Crystal record: Pt2CuAu (I4/mmm)

This crystal was modelled from Pt2CuZn (I4/mmm) by replacing Zn by Au.

How was it computed?
r2SCAN: meta-GGA DFT (our DFT code), gave the structure
PBEsol: plane-wave DFT (our DFT code), relaxed for itself

Computing times, on virtual CPUs of a shared AMD EPYC server
Method | k-points | One run
r2SCAN (our DFT code) | 13×13×13 | 50 s on 1 CPU
PBEsol (our DFT code) | 13×13×13 | 26 s on 1 CPU
OFR2 (VASP) | 13×13×13 | not given
r2SCAN+SOC (our DFT code) | 13×13×13 | 81 s on 2 CPUs
HSE06 (our DFT code) | 11×11×11 | 65 s on 8 CPUs
HSE12s (our DFT code) | 11×11×11 | 50 s on 8 CPUs
One run is the wall time to compute the 4-atom cell from scratch, at fixed geometry with those k-points, plus any analysis of its bands, orbitals and charges, which differs between methods.

The plasma energy is the unscreened one, from the bands' slopes on the Fermi surface, which was sampled on a fine grid of its own, and not on the k-mesh. It is not the plasmon's energy, which is shifted by transitions between bands. Among metals that have been measured, Drude fits to optical data mostly come within 10% of such values for simple and noble metals. They are up to about 40% lower for transition metals and their compounds, and lower still for strongly correlated ones. The mean over directions is a root mean square. Spin-orbit coupling can matter with Au and Pt: in tests on metals with 5d elements, it lowered the plasma energy by 5% typically and 17% at most. The resistivity is only the part that phonons cause in a perfect, ordered crystal, by the Boltzmann equation with harmonic phonons and no thermal expansion. In tests, half of 74 compounds measured 1.1 to 2 times r2SCAN's value, or 1.2 to 2.1 times PBEsol's, in part from their defects. A quarter measured more, carbides often several times as much, and a few about a third less than was computed. Spin-orbit coupling is left out, and can matter with Au or Pt: in tests with Ta, W, Re, Ir and Pt, leaving it out put the resistivity 4 to 36% low. The mean over directions is the inverse of the mean conductivity, and is near a polycrystal's value.

Where are the atoms?
data_Pt2CuAu
_symmetry_space_group_name_H-M 'I4/mmm'
_symmetry_Int_Tables_number 139
_cell_length_a 3.891
_cell_length_b 3.891
_cell_length_c 7.933
_cell_angle_alpha 90
_cell_angle_beta 90
_cell_angle_gamma 90
loop_
_atom_site_label
_atom_site_fract_x
_atom_site_fract_y
_atom_site_fract_z
Cu1 0 0 0
Au1 0 0 0.5
Pt1 0 0.5 0.25

What does the calculation predict?
Formation energy (eV/atom): r2SCAN gives −0.024, PBEsol gives −0.002
Volume per atom (Å³): r2SCAN gives 15.01, PBEsol gives 14.72
Resistivity from phonons at 300 K (mean over directions), in μΩ cm: r2SCAN gives 10.02, PBEsol gives 10.39
Drude plasma energy (mean over directions), in eV: r2SCAN gives 5.93, PBEsol gives 5.85

It has no band gap in r2SCAN, and the states at the Fermi level are mainly Pt d. It has none in HSE06 or HSE12s either.

What is known of its stability?
At 0 K, r2SCAN finds no imaginary vibration in a supercell of 500 atoms.